Relaxed structures: Cs3Au2Br

In Cs3Au2Br, a fraction x of the Br atoms was replaced by Cl. Every composition used one cell of 12 atoms with 2 of these sites, and the atoms and the lattice relaxed.

Cs3Au2Br (P4/mmm), relaxed in PBEsol (our DFT code):
{"group": "P4/mmm", "cell": {"a": 4.191, "c": 12.61}, "sites": [["Au", "2h", 0.5, 0.5, 0.1617], ["Br", "1d", 0.5, 0.5, 0.5], ["Cs", "1a", 0, 0, 0], ["Cs", "2g", 0, 0, 0.3323]]}

Cs3Au2Br (P4/mmm), relaxed in r2SCAN+D3(BJ) (our DFT code):
{"group": "P4/mmm", "cell": {"a": 4.24, "c": 12.776}, "sites": [["Au", "2h", 0.5, 0.5, 0.1631], ["Br", "1d", 0.5, 0.5, 0.5], ["Cs", "1a", 0, 0, 0], ["Cs", "2g", 0, 0, 0.3329]]}

Cs3Au2Br (P4/mmm), relaxed in rMS-RPBEl (VASP):
{"group": "P4/mmm", "cell": {"a": 4.544, "c": 13.686}, "sites": [["Au", "2h", 0.5, 0.5, 0.1648], ["Br", "1d", 0.5, 0.5, 0.5], ["Cs", "1a", 0, 0, 0], ["Cs", "2g", 0, 0, 0.3349]]}

Cs3Au2Br (P4/mmm), relaxed in rev-vdW-DF2 (CP2K):
{"group": "P4/mmm", "cell": {"a": 4.291, "c": 12.933}, "sites": [["Au", "2h", 0.5, 0.5, 0.1647], ["Br", "1d", 0.5, 0.5, 0.5], ["Cs", "1a", 0, 0, 0], ["Cs", "2g", 0, 0, 0.3346]]}

Cs6Au4BrCl (I4/mmm), relaxed in PBEsol (our DFT code):
{"group": "I4/mmm", "cell": {"a": 5.875, "c": 25.166}, "sites": [["Au", "4e", 0, 0, 0.1679], ["Au", "4e", 0, 0, 0.3319], ["Br", "2a", 0, 0, 0], ["Cl", "2b", 0, 0, 0.5], ["Cs", "4d", 0, 0.5, 0.25], ["Cs", "8g", 0, 0.5, 0.0819]]}

Cs6Au4BrCl (I4/mmm), relaxed in r2SCAN+D3(BJ) (our DFT code):
{"group": "I4/mmm", "cell": {"a": 5.943, "c": 25.479}, "sites": [["Au", "4e", 0, 0, 0.1674], ["Au", "4e", 0, 0, 0.3327], ["Br", "2a", 0, 0, 0], ["Cl", "2b", 0, 0, 0.5], ["Cs", "4d", 0, 0.5, 0.25], ["Cs", "8g", 0, 0.5, 0.0815]]}

Cs6Au4BrCl (I4/mmm), relaxed in rMS-RPBEl (VASP):
{"group": "I4/mmm", "cell": {"a": 6.372, "c": 27.228}, "sites": [["Au", "4e", 0, 0, 0.1668], ["Au", "4e", 0, 0, 0.3328], ["Br", "2a", 0, 0, 0], ["Cl", "2b", 0, 0, 0.5], ["Cs", "4d", 0, 0.5, 0.25], ["Cs", "8g", 0, 0.5, 0.0811]]}

Cs6Au4BrCl (I4/mmm), relaxed in rev-vdW-DF2 (CP2K):
{"group": "I4/mmm", "cell": {"a": 6.018, "c": 25.774}, "sites": [["Au", "4e", 0, 0, 0.1669], ["Au", "4e", 0, 0, 0.333], ["Br", "2a", 0, 0, 0], ["Cl", "2b", 0, 0, 0.5], ["Cs", "4d", 0, 0.5, 0.25], ["Cs", "8g", 0, 0.5, 0.0809]]}

Cs3Au2Cl (P4/mmm), relaxed in r2SCAN (our DFT code):
{"group": "P4/mmm", "cell": {"a": 4.208, "c": 12.841}, "sites": [["Au", "2h", 0.5, 0.5, 0.168], ["Cl", "1d", 0.5, 0.5, 0.5], ["Cs", "1a", 0, 0, 0], ["Cs", "2g", 0, 0, 0.3417]]}

Cs3Au2Cl (P4/mmm), relaxed in PBEsol (our DFT code):
{"group": "P4/mmm", "cell": {"a": 4.11, "c": 12.559}, "sites": [["Au", "2h", 0.5, 0.5, 0.1666], ["Cl", "1d", 0.5, 0.5, 0.5], ["Cs", "1a", 0, 0, 0], ["Cs", "2g", 0, 0, 0.3408]]}

Cs3Au2Cl (P4/mmm), relaxed in rMS-RPBEl (VASP):
{"group": "P4/mmm", "cell": {"a": 4.462, "c": 13.539}, "sites": [["Au", "2h", 0.5, 0.5, 0.1675], ["Cl", "1d", 0.5, 0.5, 0.5], ["Cs", "1a", 0, 0, 0], ["Cs", "2g", 0, 0, 0.3409]]}
